LaInGe (P3m1)

This crystal was derived from BaInGe (P3m1) by replacing Ba by La.

How was it computed?
We optimised the atoms and lattice with plane-wave r2SCAN in our DFT code, keeping the symmetry. For comparison we relaxed it with PBEsol (our DFT code), the machine-learned potential PET-OMAD-S and BEEF-vdW (VASP).

Computing times, on virtual CPUs of a shared Intel Xeon server
Method | k-points | One run
r2SCAN (our DFT code) | 10×10×8 | 64 s on 1 CPU
PBEsol (our DFT code) | 10×10×8 | 51 s on 1 CPU
BEEF-vdW (VASP) | 10×10×8 | not given
revTPSS (VASP) | 10×10×8 | not given
HSE06 (our DFT code) | 10×10×8 | 71 s on 6 CPUs
PET-OMAD-S | n/a | under 1 s on 1 CPU
One run is the wall time to compute the 3-atom cell from scratch, at fixed geometry with those k-points, plus any analysis of its bands, orbitals and charges, which differs between methods.

BEEF-vdW is a GGA with nonlocal correlation for dispersion forces, fitted with surface chemistry in mind.

Where are the atoms?
The crystal is trigonal (P3m1). Its primitive cell in POSCAR format:
LaInGe
1.0
4.4293 0 0
-2.2146 3.8359 0
0 0 4.8149
Ge In La
1 1 1
Direct
0.6667 0.3333 0.6191
0.3333 0.6667 0.4172
0 0 0.9839

What does the calculation predict?
Formation energy (eV/atom): r2SCAN gives −0.743, PBEsol gives −0.641, PET-OMAD-S gives −0.619, BEEF-vdW gives −0.569
Volume per atom (Å³): r2SCAN gives 27.27, PBEsol gives 25.98, PET-OMAD-S gives 26.49, BEEF-vdW gives 28.09
Bulk modulus (GPa): PBEsol gives 59, PET-OMAD-S gives 49
Shear modulus (GPa): PBEsol gives 35, PET-OMAD-S gives 18
Debye temperature from elasticity (K): PBEsol gives 251, PET-OMAD-S gives 181
Highest TO phonon at Γ (cm⁻¹): PBEsol gives 195, PET-OMAD-S gives 190

It has no band gap in r2SCAN. It has none in HSE06 either.

What is known of its stability?
At 0 K, PBEsol finds no imaginary vibration at the zone centre, though PET-OMAD-S finds it unstable, with imaginary vibration in a supercell of 24 atoms (down to 36i cm⁻¹).